Relaxed structures: MoB2

In MoB2, one B atom in 16 was replaced by Br or Te. All runs used one cell of 24 atoms, in which the atoms and the lattice relaxed.

MoB2 (P6/mmm), relaxed in HSE12s (our DFT code):
{"group": "P6/mmm", "cell": {"a": 3.004, "c": 3.281}, "sites": [["B", "2d", "1/3", "2/3", 0.5], ["Mo", "1a", 0, 0, 0]]}

Br substituting for B in MoB2 (P6/mmm), 1 in 16, relaxed in r2SCAN (our DFT code):
{"group": "P3m1", "cell": {"a": 6.18, "c": 7.099}, "sites": [["B", "1a", 0, 0, 0.7641], ["B", "1c", "2/3", "1/3", 0.2709], ["B", "1c", "2/3", "1/3", 0.7881], ["B", "3d", 0.1649, 0.3298, 0.7369], ["B", "3d", 0.2315, 0.463, 0.1902], ["B", "3d", 0.5013, 0.0025, 0.7495], ["B", "3d", 0.5074, 0.0149, 0.2597], ["Br", "1a", 0, 0, 0.3333], ["Mo", "1b", "1/3", "2/3", 0.5006], ["Mo", "1b", "1/3", "2/3", 0.9185], ["Mo", "3d", 0.3526, 0.1763, 0.9917], ["Mo", "3d", 0.3731, 0.1865, 0.5432]]}

Br substituting for B in MoB2 (P6/mmm), 1 in 16, relaxed in PBEsol (our DFT code):
{"group": "P3m1", "cell": {"a": 6.156, "c": 7.009}, "sites": [["B", "1a", 0, 0, 0.7618], ["B", "1c", "2/3", "1/3", 0.2689], ["B", "1c", "2/3", "1/3", 0.7859], ["B", "3d", 0.1647, 0.3294, 0.7377], ["B", "3d", 0.2309, 0.4619, 0.1909], ["B", "3d", 0.5018, 0.0036, 0.7493], ["B", "3d", 0.5074, 0.0149, 0.2649], ["Br", "1a", 0, 0, 0.3247], ["Mo", "1b", "1/3", "2/3", 0.5011], ["Mo", "1b", "1/3", "2/3", 0.9193], ["Mo", "3d", 0.3493, 0.1746, 0.9936], ["Mo", "3d", 0.3706, 0.1853, 0.5394]]}

Br substituting for B in MoB2 (P6/mmm), 1 in 16, relaxed in WC (GPAW):
{"group": "P3m1", "cell": {"a": 6.157, "c": 7.037}, "sites": [["B", "1a", 0, 0, 0.7624], ["B", "1c", "2/3", "1/3", 0.2702], ["B", "1c", "2/3", "1/3", 0.7859], ["B", "3d", 0.1647, 0.3294, 0.7374], ["B", "3d", 0.2309, 0.4618, 0.1905], ["B", "3d", 0.5018, 0.0036, 0.7495], ["B", "3d", 0.5074, 0.0148, 0.2638], ["Br", "1a", 0, 0, 0.3252], ["Mo", "1b", "1/3", "2/3", 0.5001], ["Mo", "1b", "1/3", "2/3", 0.919], ["Mo", "3d", 0.3504, 0.1752, 0.9944], ["Mo", "3d", 0.3708, 0.1854, 0.5398]]}

Br substituting for B in MoB2 (P6/mmm), 1 in 16, relaxed in r2SCAN+SOC (our DFT code):
{"group": "P3m1", "cell": {"a": 6.18, "c": 7.1}, "sites": [["B", "1a", 0, 0, 0.7641], ["B", "1c", "2/3", "1/3", 0.2708], ["B", "1c", "2/3", "1/3", 0.7881], ["B", "3d", 0.1649, 0.3298, 0.7369], ["B", "3d", 0.2315, 0.4629, 0.1901], ["B", "3d", 0.5013, 0.0026, 0.7496], ["B", "3d", 0.5074, 0.0149, 0.2598], ["Br", "1a", 0, 0, 0.3332], ["Mo", "1b", "1/3", "2/3", 0.5004], ["Mo", "1b", "1/3", "2/3", 0.9184], ["Mo", "3d", 0.3526, 0.1763, 0.9918], ["Mo", "3d", 0.373, 0.1865, 0.5432]]}

Br substituting for B in MoB2 (P6/mmm), 1 in 16, relaxed in rMS-RPBEl (VASP):
{"group": "P3m1", "cell": {"a": 6.173, "c": 7.136}, "sites": [["B", "1a", 0, 0, 0.7623], ["B", "1c", "2/3", "1/3", 0.2736], ["B", "1c", "2/3", "1/3", 0.7876], ["B", "3d", 0.1648, 0.3297, 0.7377], ["B", "3d", 0.2273, 0.4546, 0.1878], ["B", "3d", 0.5013, 0.0026, 0.7495], ["B", "3d", 0.5074, 0.0147, 0.2603], ["Br", "1a", 0, 0, 0.3332], ["Mo", "1b", "1/3", "2/3", 0.4989], ["Mo", "1b", "1/3", "2/3", 0.9195], ["Mo", "3d", 0.3516, 0.1758, 0.9932], ["Mo", "3d", 0.3717, 0.1859, 0.5429]]}

Br substituting for B in MoB2 (P6/mmm), 1 in 16, relaxed in HSE06 (our DFT code):
{"group": "P3m1", "cell": {"a": 6.136, "c": 7.091}, "sites": [["B", "1a", 0, 0, 0.7634], ["B", "1c", "2/3", "1/3", 0.2761], ["B", "1c", "2/3", "1/3", 0.7911], ["B", "3d", 0.1652, 0.3304, 0.7362], ["B", "3d", 0.2294, 0.4589, 0.1868], ["B", "3d", 0.5013, 0.0027, 0.7491], ["B", "3d", 0.5076, 0.0152, 0.2587], ["Br", "1a", 0, 0, 0.3375], ["Mo", "1b", "1/3", "2/3", 0.4988], ["Mo", "1b", "1/3", "2/3", 0.9172], ["Mo", "3d", 0.3548, 0.1774, 0.9938], ["Mo", "3d", 0.3734, 0.1867, 0.5438]]}

Br substituting for B in MoB2 (P6/mmm), 1 in 16, relaxed in HSE12s (our DFT code):
{"group": "P3m1", "cell": {"a": 6.126, "c": 7.078}, "sites": [["B", "1a", 0, 0, 0.7636], ["B", "1c", "2/3", "1/3", 0.2742], ["B", "1c", "2/3", "1/3", 0.7915], ["B", "3d", 0.1652, 0.3304, 0.7365], ["B", "3d", 0.2295, 0.4589, 0.1869], ["B", "3d", 0.5011, 0.0023, 0.7488], ["B", "3d", 0.5076, 0.0151, 0.2587], ["Br", "1a", 0, 0, 0.3384], ["Mo", "1b", "1/3", "2/3", 0.4988], ["Mo", "1b", "1/3", "2/3", 0.917], ["Mo", "3d", 0.3555, 0.1777, 0.9935], ["Mo", "3d", 0.3737, 0.1868, 0.5442]]}
